Computed properties of V2Ni3 (I4/mmm)

This crystal was built from V2Pd3 (I4/mmm) by replacing Pd by Ni.

How was it computed?
The geometry is from r2SCAN (our DFT code, 500 eV cutoff) under symmetry constraints. Values from the hybrid HSE06 (our DFT code), PBEsol (our DFT code) and the machine-learned potential PET-OMat-S follow a separate relaxation.

Computing times, on virtual CPUs of a shared AMD EPYC server
Method | k-points | One run
r2SCAN (our DFT code) | 14×14×14 | 78 s on 1 CPU
r2SCAN (VASP) | 14×14×14 | not given
PBEsol (our DFT code) | 14×14×14 | 43 s on 1 CPU
r2SCAN+rVV10 (VASP) | 14×14×14 | not given
HSE06 (our DFT code) | 11×11×11 | 48 s on 8 CPUs
PET-OMat-S | n/a | under 1 s on 1 CPU
One run is the wall time to compute the 5-atom cell from scratch, at fixed geometry with those k-points, plus any analysis of its bands, orbitals and charges, which differs between methods.

The properties listed below are for a state with no moment on Ni. HSE06 tends to make a metal's bands too wide and its moments too large, so a GGA is often nearer to measurement. The density of states is a broadened average over interpolated bands, and can be 20% or more from the value at the Fermi level itself.

What does the calculation predict?
Property | Method and value
Formation energy (eV/atom) | r2SCAN gives −0.151, HSE06 gives −0.059, PBEsol gives −0.189, PET-OMat-S gives −0.168
Volume per atom (Å³) | r2SCAN gives 11.33, HSE06 gives 11.26, PBEsol gives 11.19, PET-OMat-S gives 11.61
Bulk modulus (GPa) | PBEsol gives 229, PET-OMat-S gives 194
Density of states at E_F (states/eV per atom) | r2SCAN gives 0.96, HSE06 gives 0.59, PBEsol gives 0.99
Shear modulus (GPa) | PBEsol gives 86, PET-OMat-S gives 79
Debye temperature from elasticity (K) | PBEsol gives 483, PET-OMat-S gives 465
Highest phonon at Γ (cm⁻¹) | r2SCAN gives 304, HSE06 gives 309, PBEsol gives 304, PET-OMat-S gives 288

It has no band gap in r2SCAN, and the states at the Fermi level are mainly Ni d and V d. It has none in HSE06 either.

What is known of its stability?
At 0 K, r2SCAN finds no imaginary vibration at the zone centre.

Where are the atoms?
The crystal is tetragonal (I4/mmm). Its primitive cell in POSCAR format:
V2Ni3
1.0
0 -2.497 0
-2.497 0 0
1.2485 -1.2485 -9.0825
V Ni
2 3
Direct
0.3981 0.6019 0.2038
0.6019 0.3981 0.7962
0 0 0
0.202 0.798 0.596
0.798 0.202 0.404